Relaxed structures: Al2In2BP5

Films of Al2In2BP5 with (010) faces were cut to different thicknesses. Each has the bulk's composition, and bare surfaces. Indices refer to the conventional cell of the ordered crystal (Cm). The in-plane lattice was held at the bulk's, and all atoms relaxed.

The (010) surface of Al2In2BP5 (Cm), 3.8 Å film, relaxed in r2SCAN (VASP):
20
Lattice="11.7241 0.0005 0 -2.7527 9.0555 0 0 0 14.9238" pbc="T T F"
P 4.759 2.271 5.924
P 6.513 6.125 6.049
P 10.128 0.806 6.589
P -0.464 3.804 6.592
P 1.14 7.717 6.75
In 4.712 4.592 6.849
Al 5.952 8.081 7.136
B 9.885 2.61 7.223
Al 3.498 0.897 7.272
In 6.66 1.586 7.365
In -0.578 6.113 7.559
Al 7.984 5.425 7.651
B 2.647 7.137 7.701
Al 1.466 3.553 7.788
In 0.227 0.064 8.075
P 8.378 3.19 8.174
P 2.89 5.334 8.334
P 4.021 8.332 8.332
P 2.028 1.597 8.875
P 9.244 6.799 8.999

The (010) surface of Al2In2BP5 (Cm), 3.8 Å film, relaxed in PBE (GPAW):
20
Lattice="11.7956 -0.0012 0 -2.7709 9.1092 0 0 0 14.9238" pbc="T T F"
P 4.778 2.278 5.912
P 6.545 6.165 6.005
P 10.197 0.817 6.563
P -0.468 3.82 6.566
P 1.155 7.761 6.749
In 4.737 4.622 6.843
Al 5.988 8.13 7.133
B 9.948 2.624 7.212
Al 3.519 0.903 7.299
In 6.701 1.588 7.363
Al 8.032 5.457 7.625
In -0.582 6.143 7.561
B 2.665 7.179 7.711
Al 1.476 3.576 7.791
In 0.224 0.068 8.081
P 8.438 3.206 8.175
P 2.914 5.372 8.361
P 4.044 8.374 8.358
P 2.032 1.611 8.919
P 9.291 6.832 9.012

The (010) surface of Al2In2BP5 (Cm), 5.8 Å film, relaxed in r2SCAN (VASP):
30
Lattice="11.7241 0.0005 0 -2.7527 9.0555 0 0 0 16.8475" pbc="T T F"
P 5.2 2.251 6.108
P 10.048 0.852 6.321
P 6.573 6.034 6.307
P -0.344 3.652 6.4
P 1.544 7.619 6.581
In 4.565 4.588 6.705
Al 3.603 0.786 6.834
In -0.489 6.142 6.767
Al 5.831 8.15 6.885
B 9.865 2.625 7.037
In 11.458 0.254 8.424
P 1.989 1.471 8.424
In 6.376 1.833 8.424
P 8.575 3.197 8.424
Al 0.968 3.626 8.424
P 2.761 5.265 8.424
Al 7.592 5.511 8.424
P 9.453 6.901 8.424
B 2.341 7.233 8.424
P 4.052 8.36 8.424
B 9.865 2.625 9.81
Al 3.603 0.786 10.014
Al 5.831 8.15 9.963
In 4.565 4.588 10.142
In -0.489 6.142 10.081
P 1.544 7.619 10.266
P -0.344 3.652 10.448
P 10.048 0.852 10.526
P 6.573 6.034 10.54
P 5.2 2.251 10.74

The (010) surface of Al2In2BP5 (Cm), 5.8 Å film, relaxed in PBE (GPAW):
30
Lattice="11.7956 -0.0012 0 -2.7709 9.1092 0 0 0 16.8475" pbc="T T F"
P 5.236 2.264 6.078
P 10.111 0.869 6.294
P 6.626 6.067 6.278
P -0.359 3.657 6.375
P 1.575 7.66 6.571
In 4.594 4.617 6.695
Al 3.631 0.791 6.837
In -0.483 6.174 6.757
Al 5.876 8.196 6.889
B 9.919 2.638 7.04
In 11.509 0.256 8.424
P 1.986 1.483 8.424
In 6.399 1.847 8.424
P 8.623 3.21 8.424
Al 0.954 3.654 8.424
P 2.773 5.302 8.424
Al 7.624 5.548 8.424
P 9.509 6.939 8.424
B 2.351 7.275 8.424
P 4.063 8.408 8.424
B 9.919 2.638 9.807
Al 3.631 0.791 10.011
Al 5.876 8.196 9.959
In -0.483 6.174 10.09
In 4.594 4.617 10.152
P 1.575 7.66 10.277
P -0.359 3.657 10.473
P 10.111 0.869 10.554
P 6.626 6.067 10.57
P 5.236 2.264 10.77

The (010) surface of Al2In2BP5 (Cm), 7.7 Å film, relaxed in r2SCAN (VASP):
40
Lattice="11.7241 0.0005 0 -2.7527 9.0555 0 0 0 18.7713" pbc="T T F"
P 5.164 2.264 6.05
P 10.001 0.855 6.336
P 6.602 6.015 6.292
P -0.348 3.635 6.411
P 1.56 7.647 6.691
In 4.609 4.589 6.801
Al 3.641 0.805 6.947
In -0.414 6.109 6.923
Al 5.875 8.099 6.989
B 9.891 2.612 7.13
In 6.477 1.805 8.209
In 11.528 0.199 8.261
Al 1.043 3.62 8.338
Al 7.706 5.429 8.303
P 2.803 5.278 8.435
P 2.001 1.456 8.461
P 8.639 3.163 8.525
P 9.513 6.868 8.465
B 2.407 7.247 8.466
P 4.116 8.34 8.495
P 1.401 7.69 10.247
P 10.042 0.751 10.336
P 5.028 2.34 10.306
B 9.645 2.72 10.306
P -0.37 3.812 10.277
P 6.487 5.984 10.31
Al 5.528 8.148 10.433
Al 3.22 0.901 10.468
In 4.289 4.727 10.511
In -0.761 6.333 10.563
B 2.653 7.139 11.642
In 6.824 1.581 11.849
Al 1.39 3.571 11.782
Al 8.127 5.333 11.825
In 0.123 0.061 11.97
P 8.799 3.119 12.081
P 2.763 5.383 12.435
P 4.137 8.163 12.36
P 2.116 1.487 12.479
P 9.649 6.792 12.721

The (010) surface of Al2In2BP5 (Cm), 7.7 Å film, relaxed in PBE (GPAW):
40
Lattice="11.7956 -0.0012 0 -2.7709 9.1092 0 0 0 18.7713" pbc="T T F"
P 5.203 2.278 6.02
P 10.065 0.87 6.307
P 6.651 6.049 6.253
P -0.361 3.637 6.378
P 1.587 7.686 6.674
In 4.637 4.621 6.786
Al 3.674 0.809 6.949
In -0.411 6.137 6.906
Al 5.921 8.145 6.993
B 9.95 2.624 7.126
In 6.514 1.817 8.205
In 11.592 0.202 8.256
Al 1.035 3.647 8.331
Al 7.745 5.458 8.293
P 2.813 5.316 8.43
P 2.008 1.471 8.461
P 8.697 3.177 8.528
P 9.569 6.907 8.455
B 2.416 7.289 8.464
P 4.125 8.385 8.491
P 1.414 7.732 10.243
P 10.096 0.761 10.341
P 5.056 2.353 10.316
B 9.699 2.734 10.308
P -0.387 3.831 10.281
P 6.52 6.025 10.311
Al 5.547 8.201 10.441
Al 3.233 0.904 10.478
In 4.309 4.757 10.516
In -0.769 6.372 10.566
B 2.666 7.179 11.645
Al 1.408 3.591 11.779
Al 8.186 5.363 11.823
In 6.872 1.582 11.865
In 0.125 0.067 11.985
P 8.87 3.131 12.098
P 4.152 8.191 12.393
P 2.139 1.495 12.518
P 2.782 5.425 12.464
P 9.715 6.832 12.752
